Relaxed structures: Pd2PtSn

Biaxial strain was applied to Pd2PtSn in the (001) plane. Positive strain is tensile. The atoms and the rest of the lattice relaxed, so that the only stress is the imposed one.

Pd2PtSn (P4/mmm), relaxed in rVV10 (our DFT code):
{"group": "P4/mmm", "cell": {"a": 4.07, "c": 4.098}, "sites": [["Pd", "2e", 0, 0.5, 0.5], ["Pt", "1c", 0.5, 0.5, 0], ["Sn", "1a", 0, 0, 0]]}

Pd2PtSn (P4/mmm), relaxed in MS-B86bl (VASP):
{"group": "P4/mmm", "cell": {"a": 3.981, "c": 4.005}, "sites": [["Pd", "2e", 0, 0.5, 0.5], ["Pt", "1c", 0.5, 0.5, 0], ["Sn", "1a", 0, 0, 0]]}

Pd2PtSn (P4/mmm), relaxed in LAK (VASP):
{"group": "P4/mmm", "cell": {"a": 4.058, "c": 4.177}, "sites": [["Pd", "2e", 0, 0.5, 0.5], ["Pt", "1c", 0.5, 0.5, 0], ["Sn", "1a", 0, 0, 0]]}

Pd2PtSn (P4/mmm), relaxed in HISS (our DFT code):
{"group": "P4/mmm", "cell": {"a": 3.969, "c": 4.033}, "sites": [["Pd", "2e", 0, 0.5, 0.5], ["Pt", "1c", 0.5, 0.5, 0], ["Sn", "1a", 0, 0, 0]]}

Pd2PtSn (P4/mmm), relaxed in vdW-DF2 (SIESTA):
{"group": "P4/mmm", "cell": {"a": 4.191, "c": 4.271}, "sites": [["Pd", "2e", 0, 0.5, 0.5], ["Pt", "1c", 0.5, 0.5, 0], ["Sn", "1a", 0, 0, 0]]}

Pd2PtSn (P4/mmm), -1.5% biaxial strain in the (001) plane, relaxed in r2SCAN (our DFT code):
{"group": "P4/mmm", "cell": {"a": 3.931, "c": 4.113}, "sites": [["Pd", "2e", 0, 0.5, 0.5], ["Pt", "1c", 0.5, 0.5, 0], ["Sn", "1a", 0, 0, 0]]}

Pd2PtSn (P4/mmm), -1.5% biaxial strain in the (001) plane, relaxed in PBEsol (VASP):
{"group": "P4/mmm", "cell": {"a": 3.914, "c": 4.072}, "sites": [["Pd", "2e", 0, 0.5, 0.5], ["Pt", "1c", 0.5, 0.5, 0], ["Sn", "1a", 0, 0, 0]]}

Pd2PtSn (P4/mmm), -1.5% biaxial strain in the (001) plane, relaxed in rVV10 (our DFT code):
{"group": "P4/mmm", "cell": {"a": 4.009, "c": 4.171}, "sites": [["Pd", "2e", 0, 0.5, 0.5], ["Pt", "1c", 0.5, 0.5, 0], ["Sn", "1a", 0, 0, 0]]}

Pd2PtSn (P4/mmm), -1.5% biaxial strain in the (001) plane, relaxed in MS-B86bl (VASP):
{"group": "P4/mmm", "cell": {"a": 3.921, "c": 4.074}, "sites": [["Pd", "2e", 0, 0.5, 0.5], ["Pt", "1c", 0.5, 0.5, 0], ["Sn", "1a", 0, 0, 0]]}

Pd2PtSn (P4/mmm), -1.5% biaxial strain in the (001) plane, relaxed in LAK (VASP):
{"group": "P4/mmm", "cell": {"a": 3.997, "c": 4.25}, "sites": [["Pd", "2e", 0, 0.5, 0.5], ["Pt", "1c", 0.5, 0.5, 0], ["Sn", "1a", 0, 0, 0]]}

Pd2PtSn (P4/mmm), -1.5% biaxial strain in the (001) plane, relaxed in HSE06 (our DFT code):
{"group": "P4/mmm", "cell": {"a": 3.924, "c": 4.103}, "sites": [["Pd", "2e", 0, 0.5, 0.5], ["Pt", "1c", 0.5, 0.5, 0], ["Sn", "1a", 0, 0, 0]]}

Pd2PtSn (P4/mmm), -1.5% biaxial strain in the (001) plane, relaxed in HISS (our DFT code):
{"group": "P4/mmm", "cell": {"a": 3.909, "c": 4.102}, "sites": [["Pd", "2e", 0, 0.5, 0.5], ["Pt", "1c", 0.5, 0.5, 0], ["Sn", "1a", 0, 0, 0]]}

Pd2PtSn (P4/mmm), -1.5% biaxial strain in the (001) plane, relaxed in vdW-DF2 (SIESTA):
{"group": "P4/mmm", "cell": {"a": 4.129, "c": 4.346}, "sites": [["Pd", "2e", 0, 0.5, 0.5], ["Pt", "1c", 0.5, 0.5, 0], ["Sn", "1a", 0, 0, 0]]}

Pd2PtSn (P4/mmm), -3% biaxial strain in the (001) plane, relaxed in r2SCAN (our DFT code):
{"group": "P4/mmm", "cell": {"a": 3.871, "c": 4.186}, "sites": [["Pd", "2e", 0, 0.5, 0.5], ["Pt", "1c", 0.5, 0.5, 0], ["Sn", "1a", 0, 0, 0]]}

Pd2PtSn (P4/mmm), -3% biaxial strain in the (001) plane, relaxed in PBEsol (VASP):
{"group": "P4/mmm", "cell": {"a": 3.855, "c": 4.144}, "sites": [["Pd", "2e", 0, 0.5, 0.5], ["Pt", "1c", 0.5, 0.5, 0], ["Sn", "1a", 0, 0, 0]]}

Pd2PtSn (P4/mmm), -3% biaxial strain in the (001) plane, relaxed in rVV10 (our DFT code):
{"group": "P4/mmm", "cell": {"a": 3.948, "c": 4.249}, "sites": [["Pd", "2e", 0, 0.5, 0.5], ["Pt", "1c", 0.5, 0.5, 0], ["Sn", "1a", 0, 0, 0]]}

Pd2PtSn (P4/mmm), -3% biaxial strain in the (001) plane, relaxed in MS-B86bl (VASP):
{"group": "P4/mmm", "cell": {"a": 3.861, "c": 4.147}, "sites": [["Pd", "2e", 0, 0.5, 0.5], ["Pt", "1c", 0.5, 0.5, 0], ["Sn", "1a", 0, 0, 0]]}

Pd2PtSn (P4/mmm), -3% biaxial strain in the (001) plane, relaxed in LAK (VASP):
{"group": "P4/mmm", "cell": {"a": 3.936, "c": 4.317}, "sites": [["Pd", "2e", 0, 0.5, 0.5], ["Pt", "1c", 0.5, 0.5, 0], ["Sn", "1a", 0, 0, 0]]}

Pd2PtSn (P4/mmm), -3% biaxial strain in the (001) plane, relaxed in HSE06 (our DFT code):
{"group": "P4/mmm", "cell": {"a": 3.864, "c": 4.174}, "sites": [["Pd", "2e", 0, 0.5, 0.5], ["Pt", "1c", 0.5, 0.5, 0], ["Sn", "1a", 0, 0, 0]]}

Pd2PtSn (P4/mmm), -3% biaxial strain in the (001) plane, relaxed in HISS (our DFT code):
{"group": "P4/mmm", "cell": {"a": 3.85, "c": 4.168}, "sites": [["Pd", "2e", 0, 0.5, 0.5], ["Pt", "1c", 0.5, 0.5, 0], ["Sn", "1a", 0, 0, 0]]}

Pd2PtSn (P4/mmm), -3% biaxial strain in the (001) plane, relaxed in vdW-DF2 (SIESTA):
{"group": "P4/mmm", "cell": {"a": 4.066, "c": 4.422}, "sites": [["Pd", "2e", 0, 0.5, 0.5], ["Pt", "1c", 0.5, 0.5, 0], ["Sn", "1a", 0, 0, 0]]}

Pd2PtSn (P4/mmm), -4.5% biaxial strain in the (001) plane, relaxed in r2SCAN (our DFT code):
{"group": "P4/mmm", "cell": {"a": 3.811, "c": 4.257}, "sites": [["Pd", "2e", 0, 0.5, 0.5], ["Pt", "1c", 0.5, 0.5, 0], ["Sn", "1a", 0, 0, 0]]}

Pd2PtSn (P4/mmm), -4.5% biaxial strain in the (001) plane, relaxed in PBEsol (VASP):
{"group": "P4/mmm", "cell": {"a": 3.795, "c": 4.215}, "sites": [["Pd", "2e", 0, 0.5, 0.5], ["Pt", "1c", 0.5, 0.5, 0], ["Sn", "1a", 0, 0, 0]]}

Pd2PtSn (P4/mmm), -4.5% biaxial strain in the (001) plane, relaxed in rVV10 (our DFT code):
{"group": "P4/mmm", "cell": {"a": 3.887, "c": 4.324}, "sites": [["Pd", "2e", 0, 0.5, 0.5], ["Pt", "1c", 0.5, 0.5, 0], ["Sn", "1a", 0, 0, 0]]}

Pd2PtSn (P4/mmm), -4.5% biaxial strain in the (001) plane, relaxed in MS-B86bl (VASP):
{"group": "P4/mmm", "cell": {"a": 3.802, "c": 4.221}, "sites": [["Pd", "2e", 0, 0.5, 0.5], ["Pt", "1c", 0.5, 0.5, 0], ["Sn", "1a", 0, 0, 0]]}

Pd2PtSn (P4/mmm), -4.5% biaxial strain in the (001) plane, relaxed in LAK (VASP):
{"group": "P4/mmm", "cell": {"a": 3.875, "c": 4.38}, "sites": [["Pd", "2e", 0, 0.5, 0.5], ["Pt", "1c", 0.5, 0.5, 0], ["Sn", "1a", 0, 0, 0]]}

Pd2PtSn (P4/mmm), -4.5% biaxial strain in the (001) plane, relaxed in HSE06 (our DFT code):
{"group": "P4/mmm", "cell": {"a": 3.804, "c": 4.24}, "sites": [["Pd", "2e", 0, 0.5, 0.5], ["Pt", "1c", 0.5, 0.5, 0], ["Sn", "1a", 0, 0, 0]]}

Pd2PtSn (P4/mmm), -4.5% biaxial strain in the (001) plane, relaxed in HISS (our DFT code):
{"group": "P4/mmm", "cell": {"a": 3.79, "c": 4.235}, "sites": [["Pd", "2e", 0, 0.5, 0.5], ["Pt", "1c", 0.5, 0.5, 0], ["Sn", "1a", 0, 0, 0]]}

Pd2PtSn (P4/mmm), -4.5% biaxial strain in the (001) plane, relaxed in vdW-DF2 (SIESTA):
{"group": "P4/mmm", "cell": {"a": 4.003, "c": 4.498}, "sites": [["Pd", "2e", 0, 0.5, 0.5], ["Pt", "1c", 0.5, 0.5, 0], ["Sn", "1a", 0, 0, 0]]}

Pd2PtSn (P4/mmm), -4.5% biaxial strain in the (001) plane, other dimensions held, relaxed in r2SCAN (our DFT code):
{"group": "P4/mmm", "cell": {"a": 3.811, "c": 4.043}, "sites": [["Pd", "2e", 0, 0.5, 0.5], ["Pt", "1c", 0.5, 0.5, 0], ["Sn", "1a", 0, 0, 0]]}

Pd2PtSn (P4/mmm), -4.5% biaxial strain in the (001) plane, other dimensions held, relaxed in PBEsol (VASP):
{"group": "P4/mmm", "cell": {"a": 3.795, "c": 4.002}, "sites": [["Pd", "2e", 0, 0.5, 0.5], ["Pt", "1c", 0.5, 0.5, 0], ["Sn", "1a", 0, 0, 0]]}

Pd2PtSn (P4/mmm), -4.5% biaxial strain in the (001) plane, other dimensions held, relaxed in rVV10 (our DFT code):
{"group": "P4/mmm", "cell": {"a": 3.887, "c": 4.098}, "sites": [["Pd", "2e", 0, 0.5, 0.5], ["Pt", "1c", 0.5, 0.5, 0], ["Sn", "1a", 0, 0, 0]]}

Pd2PtSn (P4/mmm), -4.5% biaxial strain in the (001) plane, other dimensions held, relaxed in MS-B86bl (VASP):
{"group": "P4/mmm", "cell": {"a": 3.802, "c": 4.005}, "sites": [["Pd", "2e", 0, 0.5, 0.5], ["Pt", "1c", 0.5, 0.5, 0], ["Sn", "1a", 0, 0, 0]]}

Pd2PtSn (P4/mmm), -4.5% biaxial strain in the (001) plane, other dimensions held, relaxed in LAK (VASP):
{"group": "P4/mmm", "cell": {"a": 3.875, "c": 4.177}, "sites": [["Pd", "2e", 0, 0.5, 0.5], ["Pt", "1c", 0.5, 0.5, 0], ["Sn", "1a", 0, 0, 0]]}

Pd2PtSn (P4/mmm), -4.5% biaxial strain in the (001) plane, other dimensions held, relaxed in HSE06 (our DFT code):
{"group": "P4/mmm", "cell": {"a": 3.804, "c": 4.036}, "sites": [["Pd", "2e", 0, 0.5, 0.5], ["Pt", "1c", 0.5, 0.5, 0], ["Sn", "1a", 0, 0, 0]]}

Pd2PtSn (P4/mmm), -4.5% biaxial strain in the (001) plane, other dimensions held, relaxed in HISS (our DFT code):
{"group": "P4/mmm", "cell": {"a": 3.79, "c": 4.033}, "sites": [["Pd", "2e", 0, 0.5, 0.5], ["Pt", "1c", 0.5, 0.5, 0], ["Sn", "1a", 0, 0, 0]]}

Pd2PtSn (P4/mmm), -4.5% biaxial strain in the (001) plane, other dimensions held, relaxed in vdW-DF2 (SIESTA):
{"group": "P4/mmm", "cell": {"a": 4.003, "c": 4.271}, "sites": [["Pd", "2e", 0, 0.5, 0.5], ["Pt", "1c", 0.5, 0.5, 0], ["Sn", "1a", 0, 0, 0]]}
